Relaxed structures: As2Te3

A uniaxial stress strained As2Te3 along [0001]. Positive strain is tensile. The atoms and the rest of the lattice relaxed, so that the only stress is the imposed one.

As2Te3 (R-3m), relaxed in HSE06+D3(BJ) (VASP):
{"group": "R-3m", "cell": {"a": 3.976, "c": 28.325}, "sites": [["As", "6c", 0, 0, 0.3969], ["Te", "3a", 0, 0, 0], ["Te", "6c", 0, 0, 0.214]]}

As2Te3 (R-3m), -1.5% uniaxial strain along [0001], relaxed in r2SCAN+D3(BJ) (our DFT code):
{"group": "R-3m", "cell": {"a": 4.057, "c": 29.245}, "sites": [["As", "6c", 0, 0, 0.3958], ["Te", "3a", 0, 0, 0], ["Te", "6c", 0, 0, 0.2167]]}

As2Te3 (R-3m), -1.5% uniaxial strain along [0001], relaxed in rVV10 (our DFT code):
{"group": "R-3m", "cell": {"a": 4.185, "c": 28.99}, "sites": [["As", "6c", 0, 0, 0.3979], ["Te", "3a", 0, 0, 0], ["Te", "6c", 0, 0, 0.2137]]}

As2Te3 (R-3m), -1.5% uniaxial strain along [0001], relaxed in HSE06+D3(BJ) (VASP):
{"group": "R-3m", "cell": {"a": 3.995, "c": 27.898}, "sites": [["As", "6c", 0, 0, 0.3971], ["Te", "3a", 0, 0, 0], ["Te", "6c", 0, 0, 0.2135]]}

As2Te3 (R-3m), -1.5% uniaxial strain along [0001], relaxed in LDA (CP2K):
{"group": "R-3m", "cell": {"a": 4.059, "c": 28.188}, "sites": [["As", "6c", 0, 0, 0.397], ["Te", "3a", 0, 0, 0], ["Te", "6c", 0, 0, 0.2135]]}

As2Te3 (R-3m), -3% uniaxial strain along [0001], relaxed in r2SCAN+D3(BJ) (our DFT code):
{"group": "R-3m", "cell": {"a": 4.07, "c": 28.799}, "sites": [["As", "6c", 0, 0, 0.3963], ["Te", "3a", 0, 0, 0], ["Te", "6c", 0, 0, 0.2156]]}

As2Te3 (R-3m), -3% uniaxial strain along [0001], relaxed in rVV10 (our DFT code):
{"group": "R-3m", "cell": {"a": 4.205, "c": 28.548}, "sites": [["As", "6c", 0, 0, 0.3983], ["Te", "3a", 0, 0, 0], ["Te", "6c", 0, 0, 0.2129]]}

As2Te3 (R-3m), -3% uniaxial strain along [0001], relaxed in HSE06+D3(BJ) (VASP):
{"group": "R-3m", "cell": {"a": 4.014, "c": 27.473}, "sites": [["As", "6c", 0, 0, 0.3974], ["Te", "3a", 0, 0, 0], ["Te", "6c", 0, 0, 0.2128]]}

As2Te3 (R-3m), -3% uniaxial strain along [0001], relaxed in LDA (CP2K):
{"group": "R-3m", "cell": {"a": 4.077, "c": 27.759}, "sites": [["As", "6c", 0, 0, 0.3974], ["Te", "3a", 0, 0, 0], ["Te", "6c", 0, 0, 0.2126]]}

As2Te3 (R-3m), -4.5% uniaxial strain along [0001], relaxed in r2SCAN+D3(BJ) (our DFT code):
{"group": "R-3m", "cell": {"a": 4.086, "c": 28.354}, "sites": [["As", "6c", 0, 0, 0.3968], ["Te", "3a", 0, 0, 0], ["Te", "6c", 0, 0, 0.2146]]}

As2Te3 (R-3m), -4.5% uniaxial strain along [0001], relaxed in rVV10 (our DFT code):
{"group": "R-3m", "cell": {"a": 4.226, "c": 28.107}, "sites": [["As", "6c", 0, 0, 0.3986], ["Te", "3a", 0, 0, 0], ["Te", "6c", 0, 0, 0.2122]]}

As2Te3 (R-3m), -4.5% uniaxial strain along [0001], relaxed in LDA (Quantum ESPRESSO):
{"group": "R-3m", "cell": {"a": 4.098, "c": 26.76}, "sites": [["As", "6c", 0, 0, 0.3985], ["Te", "3a", 0, 0, 0], ["Te", "6c", 0, 0, 0.2101]]}

As2Te3 (R-3m), -4.5% uniaxial strain along [0001], relaxed in HSE06+D3(BJ) (VASP):
{"group": "R-3m", "cell": {"a": 4.031, "c": 27.048}, "sites": [["As", "6c", 0, 0, 0.3979], ["Te", "3a", 0, 0, 0], ["Te", "6c", 0, 0, 0.2119]]}

As2Te3 (R-3m), -4.5% uniaxial strain along [0001], other dimensions held, relaxed in r2SCAN+D3(BJ) (our DFT code):
{"group": "R-3m", "cell": {"a": 4.045, "c": 28.354}, "sites": [["As", "6c", 0, 0, 0.3969], ["Te", "3a", 0, 0, 0], ["Te", "6c", 0, 0, 0.2141]]}

As2Te3 (R-3m), -4.5% uniaxial strain along [0001], other dimensions held, relaxed in rVV10 (our DFT code):
{"group": "R-3m", "cell": {"a": 4.168, "c": 28.107}, "sites": [["As", "6c", 0, 0, 0.3986], ["Te", "3a", 0, 0, 0], ["Te", "6c", 0, 0, 0.2118]]}

As2Te3 (R-3m), -4.5% uniaxial strain along [0001], other dimensions held, relaxed in HSE06+D3(BJ) (VASP):
{"group": "R-3m", "cell": {"a": 3.977, "c": 27.048}, "sites": [["As", "6c", 0, 0, 0.3979], ["Te", "3a", 0, 0, 0], ["Te", "6c", 0, 0, 0.2114]]}

As2Te3 (R-3m), -4.5% uniaxial strain along [0001], other dimensions held, relaxed in LDA (CP2K):
{"group": "R-3m", "cell": {"a": 4.042, "c": 27.33}, "sites": [["As", "6c", 0, 0, 0.3978], ["Te", "3a", 0, 0, 0], ["Te", "6c", 0, 0, 0.2113]]}
